Hexagonal Ir7Pd2 from first principles

This crystal was modelled from Ni7Cu2 (P-62m) by replacing Cu by Pd, then replacing Ni by Ir.

Method
Structure relaxed by PBEsol in our DFT code. Relaxed separately: the machine-learned potential PET-OMat-S and r2SCAN (our DFT code).

Computing times, on virtual CPUs of a shared AMD EPYC server
Method | k-points | One run
PBEsol (our DFT code) | 5×5×12 | 47 s on 1 CPU
MGGAC (VASP) | 5×5×12 | not given
r2SCAN (our DFT code) | 5×5×12 | 39 s on 1 CPU
PET-OMat-S | n/a | under 1 s on 1 CPU
PBEsol+DMFT (w2dynamics) | 14×6×6 | not given
One run is the wall time to compute the 9-atom cell from scratch, at fixed geometry with those k-points, plus any analysis of its bands, orbitals and charges, which differs between methods. DMFT's k-points and times are for primitive cells, which can have fewer atoms, and one run covers its bands and all the iterations of its loop.

The density of states is a broadened average over interpolated bands, and can be 20% or more from the value at the Fermi level itself.

Properties
Property | PBEsol | PET-OMat-S | r2SCAN
Formation energy (eV/atom) | 0.227 | 0.217 | 0.246
Volume per atom (Å³) | 14.29 | 14.80 | 14.48
Bulk modulus (GPa) | 329 | 286 | 315
Density of states at E_F (states/eV per atom) | 1.30 | n/a | 1.28
Shear modulus (GPa) | 87 | 64 | 70
Debye temperature from elasticity (K) | 287 | 250 | 260
Highest phonon at Γ (cm⁻¹) | 227 | 213 | 220

It has no band gap in PBEsol, and the states at the Fermi level are mainly Ir d. Dynamical mean-field theory (PBEsol+DMFT in w2dynamics; U = 5.1 eV and J = 0.7 eV on Pd d) describes the paramagnet at 600 K. Such results depend on U and J. The paramagnet is a Fermi liquid. It has a mass enhancement of 1.0 and no large unscreened d moment.

Stability
At 0 K, PBEsol finds no imaginary vibration at the zone centre. In PBEsol it is unstable against its elements.

Structure
The crystal is hexagonal (P-62m). Its primitive cell in POSCAR format:
Ir7Pd2
1.0
7.4313 0 0
-3.7156 6.4357 0
0 0 2.6887
Ir Pd
7 2
Direct
0 0 0
0.357 0 0
0.643 0.643 0
0 0.357 0
0.7005 0 0.5
0.2995 0.2995 0.5
0 0.7005 0.5
0.3333 0.6667 0.5
0.6667 0.3333 0.5